Relaxed structures: PbSrTi2O6

In PbSrTi2O6, one Sr atom in 4 was replaced by Na, Sc or Bi. All runs used one cell of 40 atoms, in which the atoms and the lattice relaxed.

PbSrTi2O6 (P4mm), relaxed in PBE (VASP):
{"group": "P4mm", "cell": {"a": 3.929, "c": 8.181}, "sites": [["O", "1a", 0, 0, 0.2252], ["O", "1a", 0, 0, 0.7269], ["O", "2c", 0, 0.5, 0.481], ["O", "2c", 0, 0.5, 0.9721], ["Pb", "1b", 0.5, 0.5, 0.191], ["Sr", "1b", 0.5, 0.5, 0.6926], ["Ti", "1a", 0, 0, 0.4499], ["Ti", "1a", 0, 0, 0.948]]}

Na substituting for Sr in PbSrTi2O6 (P4mm), 1 in 4, spin-polarized, relaxed in PBE (VASP):
{"group": "I4mm", "cell": {"a": 7.628, "c": 18.625}, "sites": [["Na", "2a", 0, 0, 0.4289], ["O", "8c", 0.2414, 0.2414, 0.8761], ["O", "8c", 0.248, 0.248, 0.1281], ["O", "8d", 0, 0.2495, 0.755], ["O", "8d", 0, 0.25, 0.0059], ["O", "8d", 0, 0.2518, 0.5077], ["O", "8d", 0, 0.2521, 0.2575], ["Pb", "2a", 0, 0, 0.168], ["Pb", "2a", 0, 0, 0.667], ["Pb", "4b", 0, 0.5, 0.1671], ["Sr", "2a", 0, 0, 0.9151], ["Sr", "4b", 0, 0.5, 0.4155], ["Ti", "8c", 0.249, 0.249, 0.5319], ["Ti", "8c", 0.25, 0.25, 0.7819]]}

Sc substituting for Sr in PbSrTi2O6 (P4mm), 1 in 4, spin-polarized, relaxed in PBE (VASP):
{"group": "I4mm", "cell": {"a": 7.788, "c": 17.203}, "sites": [["O", "8c", 0.2472, 0.2472, 0.3831], ["O", "8c", 0.2483, 0.2483, 0.6311], ["O", "8d", 0, 0.2382, 0.5017], ["O", "8d", 0, 0.2501, 0.7629], ["O", "8d", 0, 0.2522, 0.2579], ["O", "8d", 0, 0.2534, 0.0056], ["Pb", "2a", 0, 0, 0.1636], ["Pb", "2a", 0, 0, 0.6671], ["Pb", "4b", 0, 0.5, 0.1631], ["Sc", "2a", 0, 0, 0.4498], ["Sr", "2a", 0, 0, 0.9061], ["Sr", "4b", 0, 0.5, 0.4059], ["Ti", "8c", 0.2458, 0.2458, 0.0267], ["Ti", "8c", 0.2477, 0.2477, 0.2798]]}

Bi substituting for Sr in PbSrTi2O6 (P4mm), 1 in 4, spin-polarized, relaxed in PBE (VASP):
{"group": "I4mm", "cell": {"a": 7.835, "c": 17.049}, "sites": [["Bi", "2a", 0, 0, 0.4298], ["O", "8c", 0.2423, 0.2423, 0.8833], ["O", "8c", 0.25, 0.25, 0.133], ["O", "8d", 0, 0.2421, 0.5018], ["O", "8d", 0, 0.2494, 0.7598], ["O", "8d", 0, 0.253, 0.0084], ["O", "8d", 0, 0.2533, 0.2612], ["Pb", "2a", 0, 0, 0.1668], ["Pb", "2a", 0, 0, 0.6634], ["Pb", "4b", 0, 0.5, 0.1637], ["Sr", "2a", 0, 0, 0.9061], ["Sr", "4b", 0, 0.5, 0.4058], ["Ti", "8c", 0.2439, 0.2439, 0.0277], ["Ti", "8c", 0.2499, 0.2499, 0.7787]]}
